Computed properties of TiIrRhAl6 (P4mm)

This crystal was derived from TiIrCuAl6 (P4mm; itself made from Al2Cu by substitution) by replacing Cu by Rh.

Our DFT code relaxed the cell in r2SCAN, with our DFT code's soft PAW datasets, plane waves to 500 eV, Gaussian smearing of 0.1 eV. That geometry also served for the hybrid HSE06 (our DFT code). A copy was also relaxed with PBEsol (our DFT code) and the machine-learned potential PET-OMat-S.

Computing times, on virtual CPUs of a shared AMD EPYC server
Method | k-points | One run
r2SCAN (our DFT code) | 8×8×4 | 59 s on 1 CPU
r2SCAN (GPAW) | 8×8×4 | not given
PBEsol (our DFT code) | 8×8×4 | 35 s on 1 CPU
SCAN (VASP) | 8×8×4 | not given
MS-PBEl (VASP) | 8×8×4 | not given
HSE06 (our DFT code) | 8×8×4 | 93 s on 4 CPUs
HISS (our DFT code) | 8×8×4 | 96 s on 4 CPUs
PET-OMat-S | n/a | under 1 s on 1 CPU
One run is the wall time to compute the 9-atom cell from scratch, at fixed geometry with those k-points, plus any analysis of its bands, orbitals and charges, which differs between methods.

HSE06 tends to make a metal's bands too wide and its moments too large, so a GGA is often nearer to measurement. The density of states is a broadened average over interpolated bands, and can be 20% or more from the value at the Fermi level itself.

Tetragonal, P4mm (No. 99), with a = 4.281 Å, c = 8.638 Å
Al 2c (0, 1/2, 0.179), 2c (0, 1/2, 0.501), 2c (0, 1/2, 0.820)
Ti 1a (0, 0, 0.000)
Rh 1a (0, 0, 0.333)
Ir 1a (0, 0, 0.667)

Property | Method and value
Formation energy (eV/atom) | r2SCAN gives −0.511, PBEsol gives −0.446, PET-OMat-S gives −0.481
Volume per atom (Å³) | r2SCAN gives 17.59, PBEsol gives 17.42, PET-OMat-S gives 17.92
Bulk modulus (GPa) | PBEsol gives 118, PET-OMat-S gives 105
Density of states at E_F (states/eV per atom) | r2SCAN gives 0.52, HSE06 gives 0.41, PBEsol gives 0.56
Highest phonon at Γ (cm⁻¹) | PBEsol gives 404, PET-OMat-S gives 397

It has no band gap in r2SCAN. It has none in HSE06 or HISS either.

At 0 K, PBEsol finds an imaginary vibration in a supercell of 162 atoms, which may only come from too few k-points.